Relaxed structures from a DFT study of Ce on Si's site in Si2ON2 (Cmc21)

They can include metastable forms and reference structures, such as a clean host or a free molecule. Learned potentials proposed many of the starting structures, and made any amorphous part.

A periodic cell (CeN32O16Si31, charge +1, atomic moments summing to 0.7 μB), relaxed in r2SCAN:
80
Lattice="8.8846 -5.5009 0 -8.8846 -5.5009 0 0 -5.5009 -9.712" pbc="T T T"
Si -3.03 -12.839 -9.67
Si -1.531 -10.197 -9.664
Si -2.796 -7.455 -9.706
O -4.591 -12.381 -9.53
Si 6.952 -10.106 -9.516
O 0.053 -9.929 -9.426
N 2.603 -14.439 -8.985
N 1.997 -11.759 -8.998
N 2.551 -8.992 -9.003
N 1.765 -6.275 -9.039
O -0.489 -15.102 -8.901
N -1.993 -11.689 -8.916
N 6.81 -11.666 -8.869
N -2.441 -8.936 -8.916
N 5.952 -8.884 -8.901
Si 1.597 -11.901 -7.321
Si -1.546 -11.838 -7.256
Si -5.961 -9.135 -7.344
Si 2.829 -9.102 -7.297
Si 1.521 -6.344 -7.306
Si -2.831 -9.098 -7.238
Si 5.897 -9.03 -7.176
Si -1.632 -6.307 -7.227
O 0.02 -12.229 -7.098
O -0.048 -6.642 -7.052
O -4.395 -9.477 -7.02
O 4.359 -9.391 -6.837
N 2.551 -13.127 -6.578
N -6.906 -10.368 -6.584
N 1.903 -10.361 -6.59
N 2.467 -7.576 -6.577
N -2.49 -13.037 -6.475
N -1.858 -10.312 -6.48
N 6.863 -10.298 -6.491
N -2.506 -7.58 -6.476
Si 1.633 -10.226 -4.9
Si -5.988 -7.521 -4.916
Si 2.94 -7.452 -4.926
Si 1.609 -4.751 -4.907
Si -1.484 -10.13 -4.81
Si -2.862 -7.418 -4.809
Si 6.086 -7.364 -4.794
Si -1.547 -4.663 -4.85
O 0.044 -4.426 -4.657
O -4.444 -7.153 -4.559
O 4.494 -7.061 -4.604
O 0.094 -9.803 -4.54
N 1.899 -11.808 -4.228
N -6.338 -9.034 -4.15
N 2.674 -9.006 -4.222
N 6.543 -8.861 -4.072
N 1.952 -6.274 -4.138
N -1.963 -6.152 -4.062
N -1.864 -11.625 -4.011
N -2.419 -8.904 -4.034
Si 3.131 -9.119 -2.577
Si -7.149 -6.387 -2.542
Si 1.561 -6.438 -2.475
Si 2.88 -3.699 -2.479
Si -2.873 -9.044 -2.386
Si -1.576 -6.343 -2.398
Si -2.629 -3.512 -2.405
Si 7.423 -6.22 -2.341
O -4.426 -9.466 -2.187
O 4.672 -9.155 -2.185
O -0.012 -6.809 -2.181
O 0.16 -11.743 -2.057
N 2.402 -10.476 -1.927
N -6.447 -7.712 -1.725
N 2.424 -7.745 -1.701
N 1.961 -4.941 -1.709
N 6.692 -7.558 -1.597
N -2.562 -7.53 -1.615
N -1.836 -4.821 -1.639
N -1.909 -10.228 -1.537
Ce 0.928 -9.647 -0.612
Si 2.809 -1.972 -0.066
Si 2.968 -7.473 -0.039
O 4.519 -7.07 -0.009
Si 1.614 -4.756 -0.027

A periodic cell (CeN32O16Si31, charge +3, atomic moments summing to 0.8 μB), relaxed in r2SCAN:
80
Lattice="8.8846 -5.5009 0 -8.8846 -5.5009 0 0 -5.5009 -9.712" pbc="T T T"
Si -2.856 -12.934 -9.681
O -4.407 -12.492 -9.659
Si -1.604 -10.196 -9.682
Si -2.839 -7.476 -9.705
O 4.447 -12.56 -9.637
Si 7.116 -10.194 -9.591
Si 1.525 -10.046 -9.611
O -0.224 -15.207 -9.486
O -0.037 -9.764 -9.512
N -1.895 -11.721 -8.934
N 6.84 -11.712 -8.9
N 1.962 -11.59 -8.933
N -6.056 -10.186 -8.873
N -2.555 -8.975 -8.929
N 6.166 -8.956 -8.907
N 2.458 -8.781 -8.906
N -6.576 -11.385 -8.752
Si -1.519 -11.872 -7.256
Si 1.615 -11.887 -7.266
Si -1.602 -6.353 -7.258
Si -5.981 -9.303 -7.234
Si -2.843 -9.133 -7.237
Si 5.956 -9.083 -7.212
Si 2.846 -9.05 -7.229
O -0.011 -6.708 -7.184
Si 1.537 -6.31 -7.171
O 0.05 -12.239 -7.057
O -4.401 -9.527 -6.946
O 4.393 -9.407 -6.919
N -6.33 -7.69 -6.637
N -2.497 -13.072 -6.504
N -1.835 -10.336 -6.509
N 1.918 -10.337 -6.532
N 6.935 -10.335 -6.509
N -2.486 -7.613 -6.5
N 2.48 -7.549 -6.476
N 1.851 -4.835 -6.405
Si -6.01 -7.512 -4.917
Si -1.51 -10.197 -4.834
Si 1.641 -10.205 -4.844
Si -2.873 -7.464 -4.845
Si 2.924 -7.411 -4.835
Si 6.029 -7.412 -4.837
Si -1.607 -4.687 -4.837
Si 1.508 -4.677 -4.775
O -4.451 -7.21 -4.602
O 4.471 -7.03 -4.557
O -0.048 -4.403 -4.462
O 0.065 -9.822 -4.436
N 1.937 -11.775 -4.19
N -1.898 -11.698 -4.08
N -2.44 -8.957 -4.06
N 2.597 -8.941 -4.113
N 6.382 -8.931 -4.093
N -1.987 -6.202 -4.082
N 1.943 -6.195 -4.084
N -6.425 -8.966 -4.049
Si 3.048 -9.134 -2.455
Si -7.248 -6.318 -2.49
Si 1.569 -6.328 -2.475
Si -2.913 -9.092 -2.426
Si -1.617 -6.319 -2.43
Si 7.312 -6.33 -2.411
Si -2.765 -3.573 -2.418
Si 2.863 -3.567 -2.398
O 0.029 -11.817 -2.159
O 0.003 -6.669 -2.186
O -4.464 -9.324 -2.136
O 4.568 -9.307 -2.077
N 2.067 -10.33 -1.862
Ce 0.201 -9.142 -1.733
N 2.423 -7.624 -1.697
N -1.923 -4.851 -1.65
N -2.047 -10.346 -1.621
N -2.346 -7.658 -1.626
N -6.515 -7.61 -1.629
N 6.539 -7.611 -1.628
N 2.159 -4.973 -1.513
Si 2.997 -6.692 -0.396
Si -5.969 -7.318 -0.023

A periodic cell (CeN32O16Si31, charge +1, atomic moments summing to 0.7 μB), relaxed in r2SCAN:
80
Lattice="8.8846 -5.5009 0 -8.8846 -5.5009 0 0 -5.5009 -9.712" pbc="T T T"
Si -3.036 -12.838 -9.661
Si -1.544 -10.194 -9.657
Si -2.817 -7.462 -9.698
O -4.595 -12.386 -9.52
Si 6.943 -10.121 -9.501
O 0.038 -9.926 -9.419
N 2.555 -14.431 -8.983
N 1.991 -11.743 -8.994
N 2.53 -8.98 -9
N 1.76 -6.266 -9.034
O -0.484 -15.178 -8.88
N -2.003 -11.685 -8.908
N -2.453 -8.938 -8.905
N 5.971 -8.877 -8.889
N 6.754 -11.67 -8.849
Si 1.587 -11.891 -7.319
Si -5.988 -9.125 -7.346
Si 2.814 -9.09 -7.295
Si 1.503 -6.331 -7.303
Si -1.56 -11.836 -7.248
Si -2.852 -9.097 -7.23
Si 5.889 -9.029 -7.167
Si -1.653 -6.308 -7.219
O 0.009 -12.221 -7.098
O -0.067 -6.644 -7.065
O -4.42 -9.467 -7.034
O 4.346 -9.382 -6.843
N 2.539 -13.117 -6.574
N -6.926 -10.356 -6.576
N 1.886 -10.35 -6.589
N 2.457 -7.563 -6.574
N -2.498 -13.037 -6.464
N -1.884 -10.314 -6.471
N 6.847 -10.299 -6.477
N -2.515 -7.585 -6.463
Si 1.617 -10.217 -4.9
Si -6.001 -7.509 -4.913
Si 2.926 -7.442 -4.923
Si 1.595 -4.743 -4.901
Si -1.502 -10.128 -4.802
Si -2.875 -7.417 -4.799
Si 6.074 -7.362 -4.785
Si -1.56 -4.662 -4.839
O -4.457 -7.147 -4.553
O 4.482 -7.06 -4.597
O 0.03 -4.422 -4.645
O 0.076 -9.801 -4.537
N 1.885 -11.797 -4.226
N 2.656 -8.997 -4.218
N -6.352 -9.023 -4.147
N 6.534 -8.858 -4.062
N 1.938 -6.264 -4.133
N -1.976 -6.152 -4.053
N -1.879 -11.623 -4
N -2.435 -8.903 -4.022
Si 3.124 -9.109 -2.576
Si -7.155 -6.374 -2.54
Si 1.546 -6.431 -2.472
Si 2.864 -3.69 -2.474
Si -2.89 -9.044 -2.374
Si -1.59 -6.343 -2.389
Si -2.636 -3.506 -2.397
Si 7.412 -6.216 -2.332
O -4.443 -9.466 -2.179
O 4.664 -9.136 -2.181
O -0.025 -6.812 -2.173
O 0.151 -11.719 -2.053
N 2.399 -10.467 -1.921
N -6.463 -7.702 -1.726
N 2.408 -7.738 -1.7
N 1.94 -4.931 -1.708
N 6.695 -7.558 -1.583
N -2.576 -7.529 -1.608
N -1.85 -4.821 -1.632
N -1.924 -10.226 -1.524
Ce 0.899 -9.638 -0.62
Si 2.801 -1.963 -0.066
Si 2.944 -7.469 -0.036
O 4.498 -7.095 -0.022
Si 1.598 -4.745 -0.024

A periodic cell (CeN64O32Si63), relaxed in r2SCAN:
160
Lattice="-8.8846 0 9.712 8.8846 0 9.712 -8.8846 11.0019 0" pbc="T T T"
N -6.334 7.499 0.723
O -0.59 1.486 0.782
Si -1.577 4.661 2.415
Si -6.006 7.405 2.406
Si -7.319 10.147 2.379
Si -3.02 1.942 2.477
O -4.432 7.096 2.686
O -8.918 9.902 2.667
N 1.975 0.664 3.129
N -2.038 0.694 3.174
N -2.532 3.444 3.173
N -6.938 6.166 3.166
N -6.402 8.905 3.172
Si -1.579 0.836 4.823
Si 1.581 0.798 4.801
Si -5.997 3.571 4.793
Si -7.302 6.298 4.843
Si -1.553 6.345 4.841
Si -6.009 9.052 4.836
Si -2.858 3.604 4.854
Si -11.758 9.083 4.857
O 0.005 1.118 5.024
O -4.436 3.926 5.089
O -8.869 6.635 5.109
O -4.439 9.401 5.106
N -6.304 2.035 5.498
N 2.494 2.033 5.588
N -2.432 2.108 5.6
N -6.948 4.771 5.593
N -1.937 4.845 5.602
N -6.358 7.529 5.589
N -2.473 7.585 5.609
N -10.851 10.341 5.605
N -6.944 10.293 5.58
Si -5.878 1.9 7.15
Si -7.323 10.14 7.249
Si 2.849 1.884 7.26
Si -2.753 1.956 7.274
Si -7.322 4.607 7.266
Si -1.538 4.704 7.267
Si 1.593 4.653 7.254
Si -11.732 7.424 7.284
Si -6.009 7.383 7.263
Si -2.854 7.431 7.277
Si -10.459 10.172 7.273
Si -1.558 10.211 7.335
O 4.429 1.568 7.502
O -4.327 1.702 7.489
O -8.899 4.274 7.541
O 0.023 4.379 7.495
O -4.427 7.109 7.526
O -8.893 9.813 7.492
N -6.696 0.564 7.722
N 1.932 0.643 8.019
N -1.898 0.683 8.04
N -6.428 3.319 8.043
N -2.378 3.436 8.045
N 2.464 3.384 8.015
N -6.927 6.119 8.012
N 1.982 6.141 8.017
N -10.806 6.184 8.042
N -1.933 6.194 8.038
N -11.388 8.939 8.037
N -6.415 8.888 8.006
N -2.466 8.938 8.049
Ce -7.758 1.118 9.467
Si -1.57 0.832 9.722
Si 1.573 0.805 9.694
Si -5.882 3.608 9.698
Si -2.792 3.608 9.697
Si 2.796 3.583 9.689
Si 5.848 3.639 9.713
Si -10.468 6.314 9.721
Si -7.314 6.281 9.686
Si -1.545 6.344 9.708
Si 1.572 6.314 9.681
Si -14.925 9.044 9.685
Si -6.051 9.041 9.675
Si -2.908 9.042 9.71
Si -11.772 9.084 9.709
Si 6.924 0.887 9.835
O -4.341 4.087 9.798
O 4.315 4.13 9.887
O 0.016 6.736 9.9
O -13.348 9.387 9.923
O -4.479 9.356 9.906
O 0.007 1.153 9.972
O -8.885 6.587 9.955
N 2.526 2.045 10.444
N -6.912 4.784 10.439
N 1.806 4.778 10.434
N -6.395 7.528 10.425
N -15.898 10.204 10.432
N -6.961 10.288 10.435
N -2.502 2.086 10.476
N 5.879 2.079 10.463
N -6.116 2.155 10.509
N -10.878 4.796 10.463
N -1.86 4.827 10.476
N -11.373 7.577 10.471
N -2.496 7.557 10.471
N -10.854 10.332 10.475
N -2.072 10.318 10.489
Si 2.812 1.908 12.136
Si -7.298 4.628 12.115
Si 1.536 4.672 12.122
Si -11.749 7.43 12.146
Si -6.012 7.379 12.092
Si -2.871 7.417 12.145
Si -7.33 10.133 12.107
Si -10.45 10.168 12.141
Si -1.613 10.192 12.147
Si -5.923 1.913 12.153
Si -2.834 1.922 12.164
Si -1.564 4.683 12.16
O -8.885 4.321 12.339
O -4.441 7.057 12.356
O -8.891 9.766 12.352
O -4.375 1.554 12.513
O -0.012 4.341 12.469
O 4.339 1.575 12.583
N 1.86 0.663 12.845
N 2.485 3.442 12.844
N -6.36 8.898 12.824
N -1.869 0.691 12.905
N -6.366 3.415 12.904
N -2.5 3.445 12.902
N -6.944 6.15 12.857
N -10.807 6.186 12.882
N -1.937 6.191 12.906
N -11.388 8.946 12.908
N -2.511 8.926 12.898
Si 1.58 0.786 14.537
Si -7.298 6.294 14.532
Si -6.003 9.013 14.494
Si -1.533 0.837 14.588
Si -6.008 3.549 14.566
Si -2.865 3.581 14.577
Si -1.561 6.332 14.578
Si -11.744 9.098 14.585
O -4.438 3.873 14.842
O -8.862 6.654 14.8
O -4.454 9.392 14.8
O 0.033 1.17 14.877
N -7.024 10.201 15.184
N -2.466 2.077 15.34
N -6.936 4.792 15.298
N -1.946 4.824 15.337
N -6.339 7.51 15.275
N -2.475 7.581 15.327
N -10.806 10.337 15.364
Si -7.248 10.084 16.877
Si -2.895 1.944 16.998
Si -1.586 4.664 17.012
Si -5.979 7.365 16.956
O -4.41 7.057 17.216
O -8.837 10.021 17.327
N -6.392 8.853 17.702
N -1.962 0.727 17.823
N -2.559 3.451 17.77

A periodic cell (CeN64O32Si63, charge -2, atomic moments summing to 1.5 μB), relaxed in r2SCAN:
160
Lattice="-8.8846 0 9.712 8.8846 0 9.712 -8.8846 11.0019 0" pbc="T T T"
N -6.354 7.556 0.748
O -0.573 0.789 1.463
Si -10.333 10.354 2.333
Si -1.582 4.652 2.426
Si -6.018 7.455 2.427
Si -7.328 10.19 2.393
Si -2.983 1.915 2.479
O -4.452 7.074 2.701
O -8.862 9.801 2.854
N 1.983 0.718 3.155
N -2.513 3.431 3.195
N -6.956 6.214 3.19
N -6.357 8.958 3.187
N -2.192 0.636 3.289
Si 1.539 0.841 4.808
Si -6.007 3.6 4.833
Si -11.732 9.104 4.803
Si -1.636 0.815 4.864
Si -2.868 3.585 4.867
Si -7.328 6.335 4.864
Si -1.572 6.33 4.852
Si -6.033 9.093 4.853
Si -2.891 9.077 4.872
O -0.044 1.139 5.027
O -4.438 3.954 5.09
O -8.9 6.636 5.126
O -4.458 9.397 5.148
N -6.336 2.082 5.547
N -2.489 2.095 5.643
N 2.428 2.085 5.622
N -6.946 4.819 5.624
N -1.93 4.821 5.609
N -6.415 7.581 5.614
N -2.523 7.55 5.601
N -6.961 10.342 5.604
N -10.856 10.324 5.654
Si -5.991 1.902 7.235
Si -2.843 1.934 7.304
Si 2.805 1.933 7.286
Si -7.322 4.646 7.299
Si -1.56 4.677 7.28
Si 1.574 4.705 7.289
Si -11.766 7.426 7.279
Si -6.055 7.418 7.282
Si -2.905 7.391 7.273
Si -10.489 10.167 7.306
Si -7.352 10.185 7.268
Si -1.622 10.162 7.315
O 4.375 1.623 7.511
O -4.415 1.667 7.529
O 0.008 4.38 7.522
O -4.484 7.066 7.514
O -8.914 9.847 7.542
O -8.904 4.3 7.555
N -6.944 0.677 7.785
N 1.885 0.69 8.045
N 2.451 3.44 8.046
N -10.847 6.173 8.046
N -6.983 6.173 8.04
N -1.967 6.165 8.04
N 1.944 6.201 8.042
N -6.45 8.926 8.025
N -2.549 8.887 8.023
N 6.793 0.623 8.063
N -1.967 0.671 8.072
N -6.399 3.404 8.081
N -2.405 3.41 8.062
N -11.397 8.92 8.063
Si -1.628 0.834 9.745
Si 1.519 0.84 9.718
Ce -7.913 1.429 9.705
Si -2.8 3.624 9.716
Si 2.805 3.605 9.717
Si 5.911 3.566 9.723
Si -5.819 3.673 9.73
Si -10.502 6.307 9.723
Si -7.347 6.309 9.718
Si -1.571 6.338 9.711
Si 1.563 6.367 9.713
Si -2.965 9.012 9.695
Si -14.976 9.135 9.722
Si -11.805 9.075 9.726
Si -6.102 9.069 9.7
Si 7.163 0.807 9.841
O -4.302 4.24 9.781
O 4.36 4.018 9.934
O -0.009 6.736 9.924
O -4.536 9.343 9.913
O -13.367 9.408 9.944
O -0.053 1.173 9.987
O -8.923 6.604 9.974
N -2.119 10.234 10.445
N -2.565 2.088 10.5
N 2.451 2.086 10.469
N 6.108 2.052 10.487
N -10.87 4.785 10.469
N -6.914 4.816 10.465
N -1.82 4.807 10.478
N 1.852 4.831 10.463
N -2.568 7.513 10.452
N -11.412 7.561 10.48
N -6.448 7.564 10.464
N -15.929 10.272 10.466
N -10.871 10.32 10.489
N -7.001 10.326 10.461
N -5.924 2.243 10.565
Si -7.286 4.666 12.146
Si 1.542 4.716 12.148
Si -6.014 7.427 12.125
Si -7.347 10.172 12.144
Si -2.849 1.931 12.199
Si 2.785 1.95 12.154
Si -5.882 1.959 12.194
Si -1.565 4.696 12.171
Si -11.772 7.415 12.156
Si -2.855 7.481 12.151
Si -10.47 10.164 12.155
O -8.878 4.339 12.339
O -4.442 7.122 12.384
O -8.907 9.78 12.376
O 4.33 1.649 12.488
O -0.006 4.371 12.476
O -4.363 1.575 12.659
N -1.876 0.69 12.905
N 1.85 0.701 12.881
N -6.366 3.461 12.945
N -2.491 3.455 12.918
N 2.467 3.479 12.881
N -10.818 6.176 12.889
N -6.95 6.192 12.888
N -1.96 6.201 12.908
N -11.415 8.934 12.906
N -6.381 8.94 12.859
N -2.437 8.971 12.867
Si -6.007 9.074 14.533
Si -1.561 0.821 14.599
Si 1.566 0.823 14.586
Si -6.029 3.589 14.604
Si -2.882 3.571 14.591
Si -7.307 6.342 14.563
Si -1.592 6.339 14.581
O -8.885 6.666 14.807
O -4.437 9.403 14.776
O 0 1.177 14.875
O -4.451 3.892 14.868
N -7.003 10.26 15.239
N -2.508 2.06 15.338
N -6.942 4.844 15.336
N -1.959 4.819 15.341
N -6.37 7.567 15.306
N -2.507 7.587 15.324
N -10.83 10.305 15.326
Si -7.335 10.171 16.947
Si -2.921 1.893 17.009
Si -1.602 4.652 17.016
Si -6.019 7.447 16.992
O -4.45 7.091 17.231
O -8.921 9.857 17.241
N -6.408 8.938 17.733
N -2.547 3.417 17.765

A periodic cell (CeN64O32Si63, charge -3, atomic moments summing to 0.9 μB), relaxed in r2SCAN:
160
Lattice="-8.8846 0 9.712 8.8846 0 9.712 -8.8846 11.0019 0" pbc="T T T"
N -6.331 7.539 0.745
O -0.395 0.757 1.696
Si -10.225 10.434 2.294
Si -2.973 1.886 2.438
Si -1.573 4.632 2.402
Si -6 7.448 2.426
Si -7.328 10.174 2.414
O -4.436 7.048 2.689
O -8.835 9.708 2.907
N 2.043 0.702 3.165
N -2.5 3.412 3.172
N -6.945 6.212 3.191
N -6.322 8.946 3.191
N -2.23 0.612 3.288
Si -1.645 0.802 4.842
Si 1.541 0.84 4.793
Si -6.003 3.595 4.839
Si -2.862 3.567 4.841
Si -1.57 6.316 4.829
Si -7.321 6.336 4.864
Si -6.021 9.094 4.854
O -0.048 1.12 4.994
O -4.429 3.943 5.073
O -8.895 6.625 5.119
O -4.443 9.385 5.148
N -6.345 2.086 5.562
N -2.485 2.086 5.632
N 2.383 2.108 5.618
N -6.929 4.825 5.626
N -1.929 4.81 5.59
N -2.524 7.531 5.581
N -6.417 7.586 5.618
N -10.851 10.314 5.645
N -6.945 10.348 5.605
Si -6.011 1.902 7.261
Si -2.852 1.926 7.289
Si 2.758 1.954 7.275
Si -7.312 4.649 7.302
Si -1.568 4.67 7.263
Si 1.566 4.72 7.284
Si -11.759 7.422 7.26
Si -6.044 7.421 7.281
Si -2.9 7.387 7.263
Si -10.479 10.161 7.291
Si -7.339 10.184 7.266
Si -1.651 10.155 7.268
O -4.422 1.659 7.521
O 4.325 1.699 7.46
O -8.897 4.318 7.53
O 0.002 4.395 7.502
O -4.477 7.054 7.498
O -8.902 9.839 7.533
N -6.962 0.688 7.828
N 6.609 0.553 7.959
N 1.874 0.694 8.044
N -2.403 3.401 8.046
N -10.849 6.159 8.025
N -6.974 6.181 8.041
N -1.968 6.155 8.026
N 1.953 6.206 8.037
N -11.377 8.909 8.05
N -6.42 8.936 8.026
N -2.531 8.866 8.007
N -1.966 0.665 8.059
N -6.382 3.42 8.085
N 2.411 3.448 8.052
Si -1.628 0.83 9.731
Si 1.524 0.84 9.72
Si 7.259 0.867 9.651
Si 5.926 3.53 9.701
Si -2.796 3.636 9.699
Si 2.81 3.606 9.712
Si -5.789 3.683 9.728
O -4.281 4.292 9.739
Si -10.492 6.288 9.701
Si -7.331 6.317 9.717
Si -1.562 6.348 9.697
Si 1.576 6.365 9.709
Si -14.963 9.118 9.719
Si -11.791 9.062 9.708
Si -6.052 9.083 9.699
Si -2.895 9.062 9.693
Ce -7.857 1.385 9.869
O 4.37 4.007 9.896
O 0.005 6.733 9.902
O -13.351 9.39 9.921
O -4.486 9.36 9.914
O -0.051 1.16 9.988
O -8.914 6.596 9.961
N -10.86 4.769 10.444
N -2.533 7.535 10.438
N -2.013 10.289 10.401
N 6.114 2.023 10.463
N -2.559 2.094 10.483
N 2.448 2.091 10.468
N -6.891 4.825 10.466
N -1.807 4.813 10.463
N 1.868 4.834 10.466
N -11.399 7.546 10.458
N -6.429 7.577 10.457
N -15.905 10.228 10.493
N -10.866 10.313 10.473
N -6.97 10.332 10.459
N -5.796 2.274 10.589
Si -7.272 4.666 12.139
Si 1.553 4.715 12.148
Si -11.761 7.399 12.131
Si -5.998 7.433 12.119
Si -2.836 7.502 12.135
Si -10.457 10.157 12.137
Si -7.332 10.172 12.139
Si -2.832 1.932 12.185
Si 2.789 1.949 12.152
Si -5.833 1.965 12.207
Si -1.554 4.707 12.153
O -8.864 4.344 12.326
O -4.427 7.116 12.356
O -8.894 9.766 12.351
O 4.331 1.66 12.48
O 0.002 4.372 12.464
O -4.325 1.573 12.704
N -2.433 8.98 12.845
N -1.849 0.69 12.872
N 1.853 0.7 12.884
N -6.36 3.463 12.949
N -2.488 3.466 12.889
N 2.467 3.474 12.887
N -10.81 6.162 12.865
N -6.937 6.197 12.883
N -1.948 6.203 12.888
N -11.41 8.921 12.877
N -6.37 8.944 12.862
Si -6 9.088 14.54
Si -2.84 9.103 14.483
Si -1.559 0.813 14.574
Si 1.565 0.829 14.591
Si -6.034 3.598 14.604
Si -2.883 3.575 14.563
Si -1.587 6.335 14.561
Si -7.304 6.353 14.555
Si -11.767 9.059 14.556
O -8.885 6.662 14.79
O -4.43 9.4 14.78
O -0.004 1.182 14.863
O -4.452 3.896 14.854
N -2.526 2.054 15.286
N -1.955 4.814 15.319
N -6.938 4.859 15.334
N -6.374 7.578 15.304
N -2.499 7.581 15.307
N -10.808 10.279 15.266
N -6.994 10.273 15.251
Si -2.967 1.886 16.95
Si -1.6 4.634 16.995
Si -6.02 7.459 16.989
Si -7.353 10.194 16.965
O -4.447 7.106 17.22
O -8.944 9.872 17.201
N -2.547 3.397 17.731
N -6.423 8.941 17.734

A periodic cell (CeN64O32Si63, charge -1, atomic moments summing to 0.9 μB), relaxed in r2SCAN:
160
Lattice="-8.8846 0 9.712 8.8846 0 9.712 -8.8846 11.0019 0" pbc="T T T"
N -6.348 7.513 0.738
O -0.701 1.442 0.951
Si -1.59 4.655 2.43
Si -6.029 7.431 2.418
Si -7.344 10.178 2.364
Si -3.044 1.937 2.491
O -4.455 7.109 2.705
O -8.939 9.921 2.708
N 1.971 0.683 3.144
N -2.101 0.676 3.217
N -2.538 3.438 3.19
N -6.954 6.183 3.181
N -6.429 8.925 3.184
Si -1.602 0.832 4.843
Si 1.565 0.808 4.806
Si -6.004 3.581 4.807
Si -6.034 9.066 4.843
Si -2.867 3.602 4.871
Si -7.317 6.308 4.858
Si -1.569 6.346 4.859
Si -11.775 9.084 4.877
Si -2.879 9.103 4.897
O -0.015 1.115 5.032
O -4.441 3.943 5.097
O -8.886 6.64 5.125
O -4.459 9.401 5.125
N -6.306 2.049 5.503
N 2.47 2.041 5.611
N -2.434 2.114 5.624
N -6.958 4.783 5.607
N -1.946 4.846 5.621
N -6.383 7.545 5.604
N -2.49 7.585 5.63
N -10.871 10.339 5.635
N -6.959 10.306 5.599
Si -5.889 1.891 7.167
Si 2.831 1.891 7.28
Si -2.759 1.964 7.295
Si -7.318 4.61 7.285
Si -1.549 4.707 7.287
Si 1.583 4.663 7.272
Si -11.75 7.423 7.308
Si -6.033 7.395 7.277
Si -2.871 7.434 7.299
Si -10.48 10.174 7.299
Si -7.343 10.153 7.264
Si -1.567 10.212 7.367
O 4.411 1.575 7.517
O -4.327 1.735 7.499
O 0.013 4.395 7.509
O -4.451 7.117 7.536
O -8.911 9.825 7.513
O -8.903 4.273 7.56
N -6.684 0.562 7.696
N 1.913 0.652 8.042
N 2.441 3.388 8.036
N -6.952 6.133 8.026
N 1.969 6.146 8.035
N -6.446 8.896 8.023
N -1.918 0.683 8.068
N -6.407 3.345 8.052
N -2.361 3.433 8.075
N -10.821 6.182 8.065
N -1.958 6.192 8.062
N -11.401 8.936 8.063
N -2.487 8.934 8.072
Ce -7.826 1.285 9.475
Si -1.595 0.836 9.749
Si 1.553 0.815 9.716
Si -5.846 3.619 9.715
Si -2.793 3.62 9.721
Si 2.773 3.596 9.71
Si 5.816 3.63 9.736
Si -10.491 6.31 9.745
Si -7.331 6.277 9.702
Si -1.556 6.346 9.731
Si 1.561 6.333 9.698
Si -6.083 9.044 9.692
Si -2.937 9.031 9.731
Si -14.969 9.083 9.704
Si -11.801 9.086 9.732
O -4.319 4.169 9.786
Si 6.896 0.882 9.893
O 4.289 4.155 9.89
O 0.001 6.752 9.906
O -4.511 9.342 9.909
O -13.371 9.385 9.939
O -0.016 1.159 9.993
O -8.905 6.572 9.979
N -6.427 7.534 10.444
N -15.939 10.221 10.439
N -2.527 2.092 10.506
N 2.5 2.058 10.467
N 5.793 2.07 10.472
N -6.004 2.183 10.531
N -10.903 4.79 10.483
N -6.91 4.788 10.453
N -1.845 4.825 10.502
N 1.781 4.79 10.451
N -2.525 7.544 10.493
N -11.389 7.578 10.495
N -10.876 10.334 10.5
N -6.981 10.297 10.456
N -2.137 10.301 10.524
Si -7.301 4.628 12.128
Si 1.524 4.689 12.141
Si -6.031 7.385 12.108
Si -7.344 10.142 12.132
Si -5.91 1.922 12.16
Si -2.849 1.922 12.198
Si 2.79 1.92 12.161
Si -1.569 4.685 12.188
Si -11.77 7.432 12.169
Si -2.888 7.417 12.169
Si -10.463 10.167 12.164
Si -1.631 10.2 12.165
O -8.893 4.332 12.346
O -4.46 7.056 12.373
O -8.905 9.76 12.367
O -0.019 4.351 12.508
O -4.374 1.556 12.603
O 4.312 1.588 12.617
N -6.369 8.905 12.837
N -1.87 0.691 12.928
N 1.834 0.674 12.865
N -6.374 3.423 12.928
N -2.504 3.447 12.931
N 2.475 3.461 12.857
N -10.829 6.182 12.9
N -6.96 6.154 12.873
N -1.959 6.188 12.932
N -11.401 8.946 12.933
N -2.518 8.919 12.925
Si -7.31 6.297 14.549
Si -6.025 9.018 14.514
Si -1.543 0.835 14.617
Si 1.573 0.789 14.569
Si -6.021 3.553 14.584
Si -2.875 3.578 14.607
Si -1.578 6.332 14.603
O -8.877 6.654 14.813
O -4.47 9.39 14.818
O 0.02 1.176 14.901
O -4.449 3.873 14.869
N -7.058 10.19 15.184
N -6.945 4.798 15.317
N -6.35 7.51 15.291
N -2.476 2.076 15.37
N -1.955 4.824 15.364
N -2.492 7.581 15.352
N -10.832 10.34 15.391
Si -7.258 10.113 16.901
Si -2.905 1.935 17.031
Si -1.593 4.66 17.039
Si -5.998 7.38 16.978
O -4.427 7.058 17.235
O -8.858 9.997 17.315
N -6.412 8.859 17.717
N -2.57 3.449 17.795
N -1.981 0.722 17.865
